Computed properties of CoTeO (P4/nmm)

CoTeO was derived from NiTeO (P4/nmm) by replacing Ni by Co.

How was it computed?
Structure relaxed by PBEsol in the program VASP. Also run on that structure: the hybrid HSE06 (VASP). Relaxed separately: the machine-learned potential PET-OMat-S and r2SCAN (VASP).

Computing times, on virtual CPUs of a shared Intel Xeon server
Method | k-points | One run
PBEsol (VASP) | 10×10×5 | not given
r2SCAN (VASP) | 10×10×5 | not given
OFR2 (VASP) | 10×10×5 | not given
HSE06 (VASP) | 10×10×6 | not given
PET-OMat-S | n/a | under 1 s on 1 CPU
PBEsol+DMFT (w2dynamics) | 12×12×6 | 7.7 min on 8 CPUs
One run is the wall time to compute the 6-atom cell from scratch, at fixed geometry with those k-points, plus any analysis of its bands, orbitals and charges, which differs between methods. HSE06 (VASP) takes its exact exchange from every second k-point along each axis. DMFT's k-points and times are for primitive cells, which can have fewer atoms, and one run covers its bands and all the iterations of its loop.

PBEsol: This metal's shear constants change too much with the k-mesh or smearing to give. The properties listed below are for a state with no moment on Co. HSE06 tends to make a metal's bands too wide and its moments too large, so a GGA is often nearer to measurement. The density of states is a broadened average over interpolated bands, and can be 20% or more from the value at the Fermi level itself.

Where are the atoms?
The crystal is tetragonal (P4/nmm). Its primitive cell in fractional coordinates:
a, b, c = 3.654, 3.654, 7.711 Å; α, β, γ = 90°, 90°, 90°
O 0 0 0
O 0.5 0.5 0
Co 0.5 0 0.0586
Co 0 0.5 0.9414
Te 0.5 0 0.3726
Te 0 0.5 0.6274

What does the calculation predict?
Property | PBEsol | HSE06 | PET-OMat-S | r2SCAN
Formation energy (eV/atom) | −0.425 | n/a | n/a | −0.469
Volume per atom (Å³) | 17.16 | n/a | 20.12 | 17.74
Bulk modulus (GPa) | 102 | n/a | 47 | n/a
Density of states within 0.4 eV of E_F (states/eV per atom) | 0.70 | 0.20 | n/a | 0.47

It has no band gap in PBEsol, and the states at the Fermi level are mainly Co d and Te p. It has none in HSE06 either. Dynamical mean-field theory (PBEsol+DMFT in w2dynamics; U = 8.1 eV and J = 0.88 eV on Co d; a static U of 8 eV on O p and 2 eV on Te p) describes the paramagnet at 600 K. Such results depend on U and J, and some true Mott insulators stay metals. The paramagnet is a Fermi liquid. It has a mass enhancement of 2.1 and unscreened d moments of up to 0.8 μB.

What is known of its stability?
At 0 K, PBEsol finds no imaginary vibration at the zone centre.